Relaxed structures: Ga

The outermost plane of Ga on both faces of a (010) film of Ga was replaced by As or Hg. The film has 12 atoms in its cell. They relaxed, at the in-plane lattice that an earlier step gave it.

A (010) film of Ga, about 12 Å thick, relaxed in PBE (GPAW):
12
Lattice="4.6038 0 0 0 4.5872 0 0 0 22.2382" pbc="T T F"
Ga 0.394 0 6.293
Ga 1.908 2.294 6.293
Ga 2.713 0 7.878
Ga 4.193 2.294 7.878
Ga 1.906 0 10.348
Ga 0.396 2.294 10.348
Ga 4.208 0 11.891
Ga 2.698 2.294 11.891
Ga 0.411 0 14.361
Ga 1.891 2.294 14.361
Ga 2.696 0 15.945
Ga 4.21 2.294 15.945

A (010) film of Ga, about 12 Å thick, with As for the outermost Ga, relaxed in PBE (GPAW):
12
Lattice="4.6038 0 0 0 4.5872 0 0 0 22.6545" pbc="T T F"
As 0.533 0 6.53
As 1.769 2.294 6.53
Ga 2.634 0 8.112
Ga 4.271 2.294 8.112
Ga 1.912 0 10.583
Ga 0.39 2.294 10.583
Ga 4.214 0 12.071
Ga 2.692 2.294 12.071
Ga 0.332 0 14.543
Ga 1.969 2.294 14.543
As 2.835 0 16.124
As 4.071 2.294 16.124

A (010) film of Ga, about 12 Å thick, with Hg for the outermost Ga, relaxed in PBE (GPAW):
12
Lattice="4.6038 0 0 0 4.5872 0 0 0 22.6545" pbc="T T F"
Hg 4.59 0 5.892
Hg 2.316 2.294 5.892
Ga 2.309 0 7.968
Ga 4.596 2.294 7.968
Ga 1.878 0 10.582
Ga 0.424 2.294 10.582
Ga 4.18 0 12.073
Ga 2.726 2.294 12.073
Ga 0.007 0 14.686
Ga 2.295 2.294 14.686
Hg 2.288 0 16.763
Hg 0.014 2.294 16.763
